Relaxed structures: TiNb2Mo5

In TiNb2Mo5, one Ti atom in 4 was replaced by V, Hf or Ta. All runs used one cell of 32 atoms, in which the atoms and the lattice relaxed.

TiNb2Mo5 (I4/mmm), relaxed in HSE06:
{"group": "I4/mmm", "cell": {"a": 6.34, "c": 6.33}, "sites": [["Mo", "2b", 0, 0, 0.5], ["Mo", "8f", 0.25, 0.25, 0.25], ["Nb", "4c", 0, 0.5, 0], ["Ti", "2a", 0, 0, 0]]}

TiNb2Mo5 (I4/mmm), relaxed in HISS:
{"group": "I4/mmm", "cell": {"a": 6.331, "c": 6.318}, "sites": [["Mo", "2b", 0, 0, 0.5], ["Mo", "8f", 0.25, 0.25, 0.25], ["Nb", "4c", 0, 0.5, 0], ["Ti", "2a", 0, 0, 0]]}

V substituting for Ti in TiNb2Mo5 (I4/mmm), 1 in 4, relaxed in r2SCAN:
{"group": "I4/mmm", "cell": {"a": 8.994, "c": 12.712}, "sites": [["Mo", "4c", 0, 0.5, 0], ["Mo", "4e", 0, 0, 0.2499], ["Mo", "16n", 0, 0.2472, 0.1236], ["Mo", "16n", 0, 0.2507, 0.3746], ["Nb", "8f", 0.25, 0.25, 0.25], ["Nb", "8h", 0.2499, 0.2499, 0], ["Ti", "2b", 0, 0, 0.5], ["Ti", "4d", 0, 0.5, 0.25], ["V", "2a", 0, 0, 0]]}

V substituting for Ti in TiNb2Mo5 (I4/mmm), 1 in 4, relaxed in PBEsol:
{"group": "I4/mmm", "cell": {"a": 8.926, "c": 12.621}, "sites": [["Mo", "4c", 0, 0.5, 0], ["Mo", "4e", 0, 0, 0.2498], ["Mo", "16n", 0, 0.2475, 0.1237], ["Mo", "16n", 0, 0.2506, 0.3747], ["Nb", "8f", 0.25, 0.25, 0.25], ["Nb", "8h", 0.2498, 0.2498, 0], ["Ti", "2b", 0, 0, 0.5], ["Ti", "4d", 0, 0.5, 0.25], ["V", "2a", 0, 0, 0]]}

V substituting for Ti in TiNb2Mo5 (I4/mmm), 1 in 4, relaxed in HSE06:
{"group": "I4/mmm", "cell": {"a": 8.951, "c": 12.646}, "sites": [["Mo", "4c", 0, 0.5, 0], ["Mo", "4e", 0, 0, 0.2501], ["Mo", "16n", 0, 0.2468, 0.1233], ["Mo", "16n", 0, 0.2509, 0.3745], ["Nb", "8f", 0.25, 0.25, 0.25], ["Nb", "8h", 0.2498, 0.2498, 0.5], ["Ti", "2b", 0, 0, 0.5], ["Ti", "4d", 0, 0.5, 0.25], ["V", "2a", 0, 0, 0]]}

V substituting for Ti in TiNb2Mo5 (I4/mmm), 1 in 4, relaxed in HISS:
{"group": "I4/mmm", "cell": {"a": 8.938, "c": 12.624}, "sites": [["Mo", "4c", 0, 0.5, 0], ["Mo", "4e", 0, 0, 0.2504], ["Mo", "16n", 0, 0.2464, 0.1231], ["Mo", "16n", 0, 0.2511, 0.3743], ["Nb", "8f", 0.25, 0.25, 0.25], ["Nb", "8h", 0.2495, 0.2495, 0.5], ["Ti", "2b", 0, 0, 0.5], ["Ti", "4d", 0, 0.5, 0.25], ["V", "2a", 0, 0, 0]]}

Hf substituting for Ti in TiNb2Mo5 (I4/mmm), 1 in 4, relaxed in r2SCAN:
{"group": "I4/mmm", "cell": {"a": 9.033, "c": 12.763}, "sites": [["Hf", "2a", 0, 0, 0], ["Mo", "4c", 0, 0.5, 0], ["Mo", "4e", 0, 0, 0.2515], ["Mo", "16n", 0, 0.2493, 0.3752], ["Mo", "16n", 0, 0.2531, 0.1264], ["Nb", "8f", 0.25, 0.25, 0.25], ["Nb", "8h", 0.2488, 0.2488, 0.5], ["Ti", "2b", 0, 0, 0.5], ["Ti", "4d", 0, 0.5, 0.25]]}

Hf substituting for Ti in TiNb2Mo5 (I4/mmm), 1 in 4, relaxed in PBEsol:
{"group": "I4/mmm", "cell": {"a": 8.964, "c": 12.67}, "sites": [["Hf", "2a", 0, 0, 0], ["Mo", "4c", 0, 0.5, 0], ["Mo", "4e", 0, 0, 0.2515], ["Mo", "16n", 0, 0.2494, 0.3752], ["Mo", "16n", 0, 0.253, 0.1264], ["Nb", "8f", 0.25, 0.25, 0.25], ["Nb", "8h", 0.2487, 0.2487, 0.5], ["Ti", "2b", 0, 0, 0.5], ["Ti", "4d", 0, 0.5, 0.25]]}

Hf substituting for Ti in TiNb2Mo5 (I4/mmm), 1 in 4, relaxed in HSE06:
{"group": "I4/mmm", "cell": {"a": 8.992, "c": 12.698}, "sites": [["Hf", "2a", 0, 0, 0], ["Mo", "4c", 0, 0.5, 0], ["Mo", "4e", 0, 0, 0.2516], ["Mo", "16n", 0, 0.2492, 0.3753], ["Mo", "16n", 0, 0.2533, 0.1266], ["Nb", "8f", 0.25, 0.25, 0.25], ["Nb", "8h", 0.2487, 0.2487, 0.5], ["Ti", "2b", 0, 0, 0.5], ["Ti", "4d", 0, 0.5, 0.25]]}

Hf substituting for Ti in TiNb2Mo5 (I4/mmm), 1 in 4, relaxed in HISS:
{"group": "I4/mmm", "cell": {"a": 8.981, "c": 12.673}, "sites": [["Hf", "2a", 0, 0, 0], ["Mo", "4c", 0, 0.5, 0], ["Mo", "4e", 0, 0, 0.2516], ["Mo", "16n", 0, 0.2491, 0.3754], ["Mo", "16n", 0, 0.2534, 0.1267], ["Nb", "8f", 0.25, 0.25, 0.25], ["Nb", "8h", 0.2488, 0.2488, 0.5], ["Ti", "2b", 0, 0, 0.5], ["Ti", "4d", 0, 0.5, 0.25]]}

Ta substituting for Ti in TiNb2Mo5 (I4/mmm), 1 in 4, relaxed in r2SCAN:
{"group": "I4/mmm", "cell": {"a": 9.02, "c": 12.745}, "sites": [["Mo", "4c", 0, 0.5, 0], ["Mo", "4e", 0, 0, 0.251], ["Mo", "16n", 0, 0.2499, 0.3749], ["Mo", "16n", 0, 0.2505, 0.1251], ["Nb", "8f", 0.25, 0.25, 0.25], ["Nb", "8h", 0.2491, 0.2491, 0.5], ["Ta", "2a", 0, 0, 0], ["Ti", "2b", 0, 0, 0.5], ["Ti", "4d", 0, 0.5, 0.25]]}

Ta substituting for Ti in TiNb2Mo5 (I4/mmm), 1 in 4, relaxed in PBEsol:
{"group": "I4/mmm", "cell": {"a": 8.953, "c": 12.654}, "sites": [["Mo", "4c", 0, 0.5, 0], ["Mo", "4e", 0, 0, 0.251], ["Mo", "16n", 0, 0.2499, 0.3749], ["Mo", "16n", 0, 0.2508, 0.1252], ["Nb", "8f", 0.25, 0.25, 0.25], ["Nb", "8h", 0.2491, 0.2491, 0.5], ["Ta", "2a", 0, 0, 0], ["Ti", "2b", 0, 0, 0.5], ["Ti", "4d", 0, 0.5, 0.25]]}

Ta substituting for Ti in TiNb2Mo5 (I4/mmm), 1 in 4, relaxed in HSE06:
{"group": "I4/mmm", "cell": {"a": 8.979, "c": 12.68}, "sites": [["Mo", "4c", 0, 0.5, 0], ["Mo", "4e", 0, 0, 0.2511], ["Mo", "16n", 0, 0.2499, 0.3749], ["Mo", "16n", 0, 0.2506, 0.1251], ["Nb", "8f", 0.25, 0.25, 0.25], ["Nb", "8h", 0.249, 0.249, 0.5], ["Ta", "2a", 0, 0, 0], ["Ti", "2b", 0, 0, 0.5], ["Ti", "4d", 0, 0.5, 0.25]]}

Ta substituting for Ti in TiNb2Mo5 (I4/mmm), 1 in 4, relaxed in HISS:
{"group": "I4/mmm", "cell": {"a": 8.966, "c": 12.658}, "sites": [["Mo", "4c", 0, 0.5, 0], ["Mo", "4e", 0, 0, 0.2511], ["Mo", "16n", 0, 0.2499, 0.3748], ["Mo", "16n", 0, 0.2506, 0.1251], ["Nb", "8f", 0.25, 0.25, 0.25], ["Nb", "8h", 0.249, 0.249, 0.5], ["Ta", "2a", 0, 0, 0], ["Ti", "2b", 0, 0, 0.5], ["Ti", "4d", 0, 0.5, 0.25]]}
